Relaxed structures: Mg4Pd3In

One point defect at a time was put into Mg4Pd3In: In-on-Pd antisite (site 1 of 3); In vacancy; Mg-on-In antisite. The perfect cell has 32 atoms. Its lattice was held, and the atoms relaxed.

A neutral In-on-Pd antisite (site 1 of 3) in Mg4Pd3In (P4/mmm), 32-atom cell, relaxed in r2SCAN:
{"group": "I4/mmm", "cell": {"a": 8.932, "c": 13.714}, "sites": [["In", "2a", 0, 0, 0], ["In", "8f", 0.25, 0.25, 0.25], ["Mg", "16n", 0, 0.247, 0.3868], ["Mg", "16n", 0, 0.2631, 0.1198], ["Pd", "2b", 0, 0, 0.5], ["Pd", "4c", 0, 0.5, 0], ["Pd", "4d", 0, 0.5, 0.25], ["Pd", "4e", 0, 0, 0.2486], ["Pd", "8h", 0.2461, 0.2461, 0]]}

A neutral In-on-Pd antisite (site 1 of 3) in Mg4Pd3In (P4/mmm), 32-atom cell, relaxed in PBEsol:
{"group": "I4/mmm", "cell": {"a": 8.866, "c": 13.746}, "sites": [["In", "2a", 0, 0, 0], ["In", "8f", 0.25, 0.25, 0.25], ["Mg", "16n", 0, 0.2471, 0.3868], ["Mg", "16n", 0, 0.2629, 0.1199], ["Pd", "2b", 0, 0, 0.5], ["Pd", "4c", 0, 0.5, 0], ["Pd", "4d", 0, 0.5, 0.25], ["Pd", "4e", 0, 0, 0.2489], ["Pd", "8h", 0.2461, 0.2461, 0]]}

A neutral In vacancy in Mg4Pd3In (P4/mmm), 32-atom cell, relaxed in r2SCAN:
{"group": "I4/mmm", "cell": {"a": 8.932, "c": 13.714}, "sites": [["In", "2a", 0, 0, 0], ["In", "4c", 0, 0.5, 0], ["Mg", "16n", 0, 0.2415, 0.3726], ["Mg", "16n", 0, 0.2517, 0.1388], ["Pd", "4d", 0, 0.5, 0.25], ["Pd", "4e", 0, 0, 0.2506], ["Pd", "8f", 0.25, 0.25, 0.25], ["Pd", "8h", 0.2373, 0.2373, 0]]}

A neutral In vacancy in Mg4Pd3In (P4/mmm), 32-atom cell, relaxed in PBEsol:
{"group": "I4/mmm", "cell": {"a": 8.866, "c": 13.746}, "sites": [["In", "2a", 0, 0, 0], ["In", "4c", 0, 0.5, 0], ["Mg", "16n", 0, 0.2413, 0.3729], ["Mg", "16n", 0, 0.2516, 0.1387], ["Pd", "4d", 0, 0.5, 0.25], ["Pd", "4e", 0, 0, 0.2508], ["Pd", "8f", 0.25, 0.25, 0.25], ["Pd", "8h", 0.2368, 0.2368, 0]]}

A neutral Mg-on-In antisite in Mg4Pd3In (P4/mmm), 32-atom cell, relaxed in r2SCAN:
{"group": "I4/mmm", "cell": {"a": 8.932, "c": 13.714}, "sites": [["In", "2a", 0, 0, 0], ["In", "4c", 0, 0.5, 0], ["Mg", "2b", 0, 0, 0.5], ["Mg", "16n", 0, 0.2494, 0.1356], ["Mg", "16n", 0, 0.2507, 0.3642], ["Pd", "4d", 0, 0.5, 0.25], ["Pd", "4e", 0, 0, 0.2523], ["Pd", "8f", 0.25, 0.25, 0.25], ["Pd", "8h", 0.2459, 0.2459, 0.5]]}

A neutral Mg-on-In antisite in Mg4Pd3In (P4/mmm), 32-atom cell, relaxed in PBEsol:
{"group": "I4/mmm", "cell": {"a": 8.866, "c": 13.746}, "sites": [["In", "2a", 0, 0, 0], ["In", "4c", 0, 0.5, 0], ["Mg", "2b", 0, 0, 0.5], ["Mg", "16n", 0, 0.2494, 0.1355], ["Mg", "16n", 0, 0.2508, 0.3641], ["Pd", "4d", 0, 0.5, 0.25], ["Pd", "4e", 0, 0, 0.252], ["Pd", "8f", 0.25, 0.25, 0.25], ["Pd", "8h", 0.2464, 0.2464, 0.5]]}
